Relaxed structures: TiSnS4

Biaxial strain was applied to TiSnS4 in the (0001) plane. Positive strain is tensile. The atoms and the rest of the lattice relaxed, so that the only stress is the imposed one.

TiSnS4 (P-3m1), -2.4% biaxial strain in the (0001) plane, relaxed in PBE+D3(BJ) (VASP):
{"group": "P-3m1", "cell": {"a": 3.446, "c": 11.52}, "sites": [["S", "2d", "1/3", "2/3", 0.1349], ["S", "2d", "1/3", "2/3", 0.621], ["Sn", "1a", 0, 0, 0], ["Ti", "1b", 0, 0, 0.5]]}

TiSnS4 (P-3m1), -1.2% biaxial strain in the (0001) plane, relaxed in PBE+D3(BJ) (VASP):
{"group": "P-3m1", "cell": {"a": 3.488, "c": 11.439}, "sites": [["S", "2d", "1/3", "2/3", 0.1346], ["S", "2d", "1/3", "2/3", 0.6203], ["Sn", "1a", 0, 0, 0], ["Ti", "1b", 0, 0, 0.5]]}

TiSnS4 (P-3m1), +1.2% biaxial strain in the (0001) plane, relaxed in PBE+D3(BJ) (VASP):
{"group": "P-3m1", "cell": {"a": 3.573, "c": 11.268}, "sites": [["S", "2d", "1/3", "2/3", 0.134], ["S", "2d", "1/3", "2/3", 0.6189], ["Sn", "1a", 0, 0, 0], ["Ti", "1b", 0, 0, 0.5]]}

TiSnS4 (P-3m1), +2.4% biaxial strain in the (0001) plane, relaxed in PBE+D3(BJ) (VASP):
{"group": "P-3m1", "cell": {"a": 3.615, "c": 11.173}, "sites": [["S", "2d", "1/3", "2/3", 0.1339], ["S", "2d", "1/3", "2/3", 0.6181], ["Sn", "1a", 0, 0, 0], ["Ti", "1b", 0, 0, 0.5]]}

TiSnS4 (P-3m1), +2.4% biaxial strain in the (0001) plane, other dimensions held, relaxed in PBE+D3(BJ) (VASP):
{"group": "P-3m1", "cell": {"a": 3.615, "c": 11.355}, "sites": [["S", "2d", "1/3", "2/3", 0.132], ["S", "2d", "1/3", "2/3", 0.6165], ["Sn", "1a", 0, 0, 0], ["Ti", "1b", 0, 0, 0.5]]}
